Relaxed structures: Ta3B2

The amount of Ga in Ta3B2 was varied, by putting it in place of one B atom in cells of 20 and 10 atoms. In each cell the atoms and the lattice relaxed.

Ta3B2 (P4/mbm), relaxed in BEEF-vdW (VASP):
{"group": "P4/mbm", "cell": {"a": 6.208, "c": 3.303}, "sites": [["B", "4g", 0.1086, 0.3914, 0], ["Ta", "2a", 0, 0, 0], ["Ta", "4h", 0.1768, 0.6768, 0.5]]}

Ga substituting for B in Ta3B2 (P4/mbm), 12.5% Ga, relaxed in r2SCAN (our DFT code):
{"group": "Imm2", "cell": {"a": 6.636, "b": 8.872, "c": 8.87}, "sites": [["B", "2a", 0, 0, 0.6425], ["B", "2a", 0, 0, 0.8595], ["B", "2b", 0, 0.5, 0.1242], ["B", "4d", 0, 0.1099, 0.252], ["B", "4d", 0, 0.3923, 0.7499], ["Ga", "2b", 0, 0.5, 0.3634], ["Ta", "4c", 0.2426, 0, 0.0818], ["Ta", "4c", 0.2494, 0.5, 0.9272], ["Ta", "4d", 0, 0.244, 0.5017], ["Ta", "4d", 0, 0.2499, 0.9998], ["Ta", "8e", 0.2429, 0.1832, 0.7464]]}

Ga substituting for B in Ta3B2 (P4/mbm), 12.5% Ga, relaxed in PBEsol (our DFT code):
{"group": "Imm2", "cell": {"a": 6.595, "b": 8.833, "c": 8.834}, "sites": [["B", "2a", 0, 0, 0.1404], ["B", "2a", 0, 0, 0.3574], ["B", "2b", 0, 0.5, 0.876], ["B", "4d", 0, 0.1099, 0.7479], ["B", "4d", 0, 0.3924, 0.2501], ["Ga", "2b", 0, 0.5, 0.6365], ["Ta", "4c", 0.2425, 0, 0.9182], ["Ta", "4c", 0.2495, 0.5, 0.0726], ["Ta", "4d", 0, 0.2439, 0.4983], ["Ta", "4d", 0, 0.2499, 0.0003], ["Ta", "8e", 0.2428, 0.1837, 0.2537]]}

Ga substituting for B in Ta3B2 (P4/mbm), 12.5% Ga, relaxed in BEEF-vdW (VASP):
{"group": "Imm2", "cell": {"a": 6.665, "b": 8.912, "c": 8.916}, "sites": [["B", "2a", 0, 0, 0.1403], ["B", "2a", 0, 0, 0.3575], ["B", "2b", 0, 0.5, 0.8766], ["B", "4d", 0, 0.1102, 0.7478], ["B", "4d", 0, 0.3923, 0.2501], ["Ga", "2b", 0, 0.5, 0.6364], ["Ta", "4c", 0.2423, 0, 0.9175], ["Ta", "4c", 0.2494, 0.5, 0.0731], ["Ta", "4d", 0, 0.2438, 0.4984], ["Ta", "4d", 0, 0.2499, 0.0003], ["Ta", "8e", 0.2426, 0.1833, 0.2538]]}

Ga substituting for B in Ta3B2 (P4/mbm), 12.5% Ga, relaxed in HSE06 (our DFT code):
{"group": "Imm2", "cell": {"a": 6.644, "b": 8.863, "c": 8.858}, "sites": [["B", "2a", 0, 0, 0.8762], ["B", "2b", 0, 0.5, 0.1402], ["B", "2b", 0, 0.5, 0.3577], ["B", "4d", 0, 0.1081, 0.2501], ["B", "4d", 0, 0.3898, 0.748], ["Ga", "2a", 0, 0, 0.6364], ["Ta", "4c", 0.2427, 0.5, 0.9179], ["Ta", "4c", 0.2493, 0, 0.0731], ["Ta", "4d", 0, 0.2501, 0.0001], ["Ta", "4d", 0, 0.2561, 0.4983], ["Ta", "8e", 0.2428, 0.3173, 0.2536]]}

Ga substituting for B in Ta3B2 (P4/mbm), 25% Ga, relaxed in r2SCAN (our DFT code):
10
Lattice="0 0 3.3109 6.392 -0.0006 0 -0.0006 6.392 0" pbc="T T T"
Ta 6.349 0.029 0
B 3.999 0.802 0
B 0.676 2.486 0
Ta 3.226 3.153 0
B 5.682 3.872 0
Ga 2.465 5.661 0
Ta 2.021 1.273 1.655
Ta 5.256 2.06 1.655
Ta 1.012 4.208 1.655
Ta 4.469 5.217 1.655

Ga substituting for B in Ta3B2 (P4/mbm), 25% Ga, relaxed in PBEsol (our DFT code):
10
Lattice="0 0 3.2904 6.3651 0.0016 0 0.0016 6.3651 0" pbc="T T T"
Ta 6.323 0.034 0
B 3.982 0.8 0
B 0.673 2.475 0
Ta 3.216 3.141 0
B 5.659 3.856 0
Ga 2.456 5.638 0
Ta 2.011 1.274 1.645
Ta 5.233 2.051 1.645
Ta 1.008 4.19 1.645
Ta 4.457 5.194 1.645

Ga substituting for B in Ta3B2 (P4/mbm), 25% Ga, relaxed in BEEF-vdW (VASP):
10
Lattice="0 0 3.3233 6.4291 0.0042 0 0.0042 6.4291 0" pbc="T T T"
Ta 6.386 0.037 0
B 4.027 0.814 0
B 0.68 2.498 0
Ta 3.249 3.173 0
B 5.715 3.896 0
Ga 2.482 5.694 0
Ta 2.033 1.288 1.662
Ta 5.289 2.076 1.662
Ta 1.014 4.226 1.662
Ta 4.505 5.25 1.662

Ga substituting for B in Ta3B2 (P4/mbm), 25% Ga, relaxed in HSE06 (our DFT code):
10
Lattice="0 0 3.3131 6.3873 -0.0004 0 -0.0004 6.3873 0" pbc="T T T"
Ta 6.343 0.029 0
B 3.999 0.805 0
B 0.68 2.481 0
Ta 3.223 3.149 0
B 5.674 3.873 0
Ga 2.461 5.655 0
Ta 2.023 1.269 1.657
Ta 5.254 2.061 1.657
Ta 1.009 4.203 1.657
Ta 4.462 5.217 1.657
